Relaxed structures: LaVO4

In LaVO4, one V atom in 6 was replaced by Zn, Ga or Pd. All runs used one cell of 36 atoms, in which the atoms and the lattice relaxed.

Zn substituting for V in LaVO4 (I41/amd), 1 in 6, spin-polarized, relaxed in r2SCAN:
{"group": "I-4m2", "cell": {"a": 7.481, "c": 19.676}, "sites": [["La", "2b", 0, 0, 0.5], ["La", "2d", 0, 0.5, 0.75], ["La", "4e", 0, 0, 0.1675], ["La", "4f", 0, 0.5, 0.0834], ["O", "8i", 0, 0.1764, 0.3888], ["O", "8i", 0, 0.1769, 0.7217], ["O", "8i", 0, 0.1818, 0.0621], ["O", "8i", 0, 0.3235, 0.5279], ["O", "8i", 0, 0.3237, 0.1947], ["O", "8i", 0, 0.3239, 0.8611], ["V", "2c", 0, 0.5, 0.25], ["V", "4e", 0, 0, 0.3336], ["V", "4f", 0, 0.5, 0.5835], ["Zn", "2a", 0, 0, 0]]}

Zn substituting for V in LaVO4 (I41/amd), 1 in 6, spin-polarized, relaxed in PBEsol:
{"group": "I-4m2", "cell": {"a": 7.44, "c": 19.53}, "sites": [["La", "2b", 0, 0, 0.5], ["La", "2d", 0, 0.5, 0.75], ["La", "4e", 0, 0, 0.1671], ["La", "4f", 0, 0.5, 0.0836], ["O", "8i", 0, 0.1769, 0.3893], ["O", "8i", 0, 0.1777, 0.7224], ["O", "8i", 0, 0.1837, 0.0632], ["O", "8i", 0, 0.3227, 0.5273], ["O", "8i", 0, 0.3229, 0.1943], ["O", "8i", 0, 0.3234, 0.8606], ["V", "2c", 0, 0.5, 0.25], ["V", "4e", 0, 0, 0.3335], ["V", "4f", 0, 0.5, 0.5834], ["Zn", "2a", 0, 0, 0]]}

Zn substituting for V in LaVO4 (I41/amd), 1 in 6, spin-polarized, relaxed in r2SCAN+rVV10:
{"group": "I-4m2", "cell": {"a": 7.445, "c": 19.654}, "sites": [["La", "2b", 0, 0, 0.5], ["La", "2d", 0, 0.5, 0.75], ["La", "4e", 0, 0, 0.1676], ["La", "4f", 0, 0.5, 0.0834], ["O", "8i", 0, 0.1772, 0.3889], ["O", "8i", 0, 0.1776, 0.7217], ["O", "8i", 0, 0.1822, 0.0621], ["O", "8i", 0, 0.3228, 0.5279], ["O", "8i", 0, 0.3231, 0.1947], ["O", "8i", 0, 0.3232, 0.8611], ["V", "2c", 0, 0.5, 0.25], ["V", "4e", 0, 0, 0.3336], ["V", "4f", 0, 0.5, 0.5835], ["Zn", "2a", 0, 0, 0]]}

Zn substituting for V in LaVO4 (I41/amd), 1 in 6, spin-polarized, relaxed in HSE06:
{"group": "I-4m2", "cell": {"a": 7.49, "c": 19.6}, "sites": [["La", "2b", 0, 0, 0.5], ["La", "2c", 0, 0.5, 0.25], ["La", "4e", 0, 0, 0.1672], ["La", "4f", 0, 0.5, 0.5808], ["O", "8i", 0, 0.1744, 0.6108], ["O", "8i", 0, 0.1747, 0.9447], ["O", "8i", 0, 0.1748, 0.2782], ["O", "8i", 0, 0.3203, 0.8143], ["O", "8i", 0, 0.3245, 0.4707], ["O", "8i", 0, 0.3247, 0.1394], ["V", "2a", 0, 0, 0], ["V", "4e", 0, 0, 0.3339], ["V", "4f", 0, 0.5, 0.0844], ["Zn", "2d", 0, 0.5, 0.75]]}

Ga substituting for V in LaVO4 (I41/amd), 1 in 6, spin-polarized, relaxed in r2SCAN:
{"group": "I-4m2", "cell": {"a": 7.46, "c": 19.803}, "sites": [["Ga", "2d", 0, 0.5, 0.75], ["La", "2b", 0, 0, 0.5], ["La", "2c", 0, 0.5, 0.25], ["La", "4e", 0, 0, 0.1662], ["La", "4f", 0, 0.5, 0.5822], ["O", "8i", 0, 0.1768, 0.6116], ["O", "8i", 0, 0.1771, 0.2782], ["O", "8i", 0, 0.1771, 0.9454], ["O", "8i", 0, 0.317, 0.8115], ["O", "8i", 0, 0.3222, 0.4709], ["O", "8i", 0, 0.3236, 0.139], ["V", "2a", 0, 0, 0], ["V", "4e", 0, 0, 0.3331], ["V", "4f", 0, 0.5, 0.084]]}

Ga substituting for V in LaVO4 (I41/amd), 1 in 6, spin-polarized, relaxed in PBEsol:
{"group": "I-4m2", "cell": {"a": 7.422, "c": 19.647}, "sites": [["Ga", "2a", 0, 0, 0], ["La", "2b", 0, 0, 0.5], ["La", "2d", 0, 0.5, 0.75], ["La", "4e", 0, 0, 0.1676], ["La", "4f", 0, 0.5, 0.0837], ["O", "8i", 0, 0.1769, 0.3897], ["O", "8i", 0, 0.1786, 0.7213], ["O", "8i", 0, 0.1839, 0.0624], ["O", "8i", 0, 0.3223, 0.1948], ["O", "8i", 0, 0.3223, 0.5278], ["O", "8i", 0, 0.3227, 0.8609], ["V", "2c", 0, 0.5, 0.25], ["V", "4e", 0, 0, 0.334], ["V", "4f", 0, 0.5, 0.5832]]}

Ga substituting for V in LaVO4 (I41/amd), 1 in 6, spin-polarized, relaxed in r2SCAN+rVV10:
{"group": "I-4m2", "cell": {"a": 7.428, "c": 19.774}, "sites": [["Ga", "2a", 0, 0, 0], ["La", "2b", 0, 0, 0.5], ["La", "2d", 0, 0.5, 0.75], ["La", "4e", 0, 0, 0.1679], ["La", "4f", 0, 0.5, 0.0838], ["O", "8i", 0, 0.1771, 0.3891], ["O", "8i", 0, 0.1785, 0.7208], ["O", "8i", 0, 0.1834, 0.0615], ["O", "8i", 0, 0.3223, 0.1953], ["O", "8i", 0, 0.3223, 0.5282], ["O", "8i", 0, 0.3225, 0.8616], ["V", "2c", 0, 0.5, 0.25], ["V", "4e", 0, 0, 0.334], ["V", "4f", 0, 0.5, 0.5831]]}

Ga substituting for V in LaVO4 (I41/amd), 1 in 6, spin-polarized, relaxed in HSE06:
{"group": "I-4m2", "cell": {"a": 7.465, "c": 19.709}, "sites": [["Ga", "2a", 0, 0, 0], ["La", "2b", 0, 0, 0.5], ["La", "2d", 0, 0.5, 0.75], ["La", "4e", 0, 0, 0.1688], ["La", "4f", 0, 0.5, 0.084], ["O", "8i", 0, 0.1752, 0.3891], ["O", "8i", 0, 0.1764, 0.7206], ["O", "8i", 0, 0.1823, 0.0617], ["O", "8i", 0, 0.3241, 0.1955], ["O", "8i", 0, 0.3243, 0.8618], ["O", "8i", 0, 0.3244, 0.5282], ["V", "2c", 0, 0.5, 0.25], ["V", "4e", 0, 0, 0.3342], ["V", "4f", 0, 0.5, 0.5831]]}

Pd substituting for V in LaVO4 (I41/amd), 1 in 6, spin-polarized, relaxed in r2SCAN:
{"group": "I-4m2", "cell": {"a": 7.476, "c": 19.824}, "sites": [["La", "2b", 0, 0, 0.5], ["La", "2c", 0, 0.5, 0.25], ["La", "4e", 0, 0, 0.1664], ["La", "4f", 0, 0.5, 0.5792], ["O", "8i", 0, 0.1756, 0.6108], ["O", "8i", 0, 0.176, 0.2781], ["O", "8i", 0, 0.1761, 0.945], ["O", "8i", 0, 0.3228, 0.4698], ["O", "8i", 0, 0.3232, 0.1398], ["O", "8i", 0, 0.3236, 0.8162], ["Pd", "2d", 0, 0.5, 0.75], ["V", "2a", 0, 0, 0], ["V", "4e", 0, 0, 0.3339], ["V", "4f", 0, 0.5, 0.085]]}

Pd substituting for V in LaVO4 (I41/amd), 1 in 6, spin-polarized, relaxed in PBEsol:
{"group": "I-4m2", "cell": {"a": 7.438, "c": 19.66}, "sites": [["La", "2b", 0, 0, 0.5], ["La", "2d", 0, 0.5, 0.75], ["La", "4e", 0, 0, 0.1709], ["La", "4f", 0, 0.5, 0.0835], ["O", "8i", 0, 0.1766, 0.0669], ["O", "8i", 0, 0.1774, 0.3905], ["O", "8i", 0, 0.1778, 0.7203], ["O", "8i", 0, 0.3234, 0.1944], ["O", "8i", 0, 0.3235, 0.5275], ["O", "8i", 0, 0.3238, 0.8601], ["Pd", "2a", 0, 0, 0], ["V", "2c", 0, 0.5, 0.25], ["V", "4e", 0, 0, 0.3351], ["V", "4f", 0, 0.5, 0.584]]}

Pd substituting for V in LaVO4 (I41/amd), 1 in 6, spin-polarized, relaxed in r2SCAN+rVV10:
{"group": "I-4m2", "cell": {"a": 7.441, "c": 19.802}, "sites": [["La", "2b", 0, 0, 0.5], ["La", "2c", 0, 0.5, 0.25], ["La", "4e", 0, 0, 0.1664], ["La", "4f", 0, 0.5, 0.5792], ["O", "8i", 0, 0.1764, 0.6108], ["O", "8i", 0, 0.1766, 0.2781], ["O", "8i", 0, 0.1767, 0.945], ["O", "8i", 0, 0.3221, 0.4698], ["O", "8i", 0, 0.3225, 0.1398], ["O", "8i", 0, 0.323, 0.8162], ["Pd", "2d", 0, 0.5, 0.75], ["V", "2a", 0, 0, 0], ["V", "4e", 0, 0, 0.334], ["V", "4f", 0, 0.5, 0.085]]}

Pd substituting for V in LaVO4 (I41/amd), 1 in 6, spin-polarized, relaxed in HSE06:
{"group": "I-4m2", "cell": {"a": 7.475, "c": 19.72}, "sites": [["La", "2b", 0, 0, 0.5], ["La", "2d", 0, 0.5, 0.75], ["La", "4e", 0, 0, 0.1707], ["La", "4f", 0, 0.5, 0.0836], ["O", "8i", 0, 0.1749, 0.0658], ["O", "8i", 0, 0.1756, 0.3897], ["O", "8i", 0, 0.1759, 0.7197], ["O", "8i", 0, 0.3251, 0.1951], ["O", "8i", 0, 0.3252, 0.5282], ["O", "8i", 0, 0.3257, 0.8609], ["Pd", "2a", 0, 0, 0], ["V", "2c", 0, 0.5, 0.25], ["V", "4e", 0, 0, 0.335], ["V", "4f", 0, 0.5, 0.5839]]}
